Relaxed structures: W3Cr

In W3Cr, one Cr atom in 8 was replaced by V or Ni. All runs used one cell of 32 atoms, in which the atoms and the lattice relaxed.

V substituting for Cr in W3Cr (Fm-3m), 1 in 8, relaxed in r2SCAN (VASP):
{"group": "Fm-3m", "cell": {"a": 12.415}, "sites": [["Cr", "4a", 0, 0, 0], ["Cr", "24d", 0, 0.25, 0.25], ["V", "4b", 0, 0, 0.5], ["W", "8c", 0.25, 0.25, 0.25], ["W", "24e", 0, 0, 0.2497], ["W", "32f", 0.1248, 0.1248, 0.1248], ["W", "32f", 0.1256, 0.1256, 0.3744]]}

V substituting for Cr in W3Cr (Fm-3m), 1 in 8, relaxed in PBEsol (Quantum ESPRESSO):
{"group": "Fm-3m", "cell": {"a": 12.339}, "sites": [["Cr", "4a", 0, 0, 0], ["Cr", "24d", 0, 0.25, 0.25], ["V", "4b", 0, 0, 0.5], ["W", "8c", 0.25, 0.25, 0.25], ["W", "24e", 0, 0, 0.2497], ["W", "32f", 0.1248, 0.1248, 0.1248], ["W", "32f", 0.1254, 0.1254, 0.3746]]}

Ni substituting for Cr in W3Cr (Fm-3m), 1 in 8, relaxed in r2SCAN (VASP):
{"group": "Fm-3m", "cell": {"a": 12.399}, "sites": [["Cr", "4a", 0, 0, 0], ["Cr", "24d", 0, 0.25, 0.25], ["Ni", "4b", 0, 0, 0.5], ["W", "8c", 0.25, 0.25, 0.25], ["W", "24e", 0, 0, 0.2517], ["W", "32f", 0.1248, 0.1248, 0.1248], ["W", "32f", 0.126, 0.126, 0.374]]}

Ni substituting for Cr in W3Cr (Fm-3m), 1 in 8, relaxed in PBEsol (Quantum ESPRESSO):
{"group": "Fm-3m", "cell": {"a": 12.326}, "sites": [["Cr", "4a", 0, 0, 0], ["Cr", "24d", 0, 0.25, 0.25], ["Ni", "4b", 0, 0, 0.5], ["W", "8c", 0.25, 0.25, 0.25], ["W", "24e", 0, 0, 0.2517], ["W", "32f", 0.1248, 0.1248, 0.1248], ["W", "32f", 0.126, 0.126, 0.374]]}
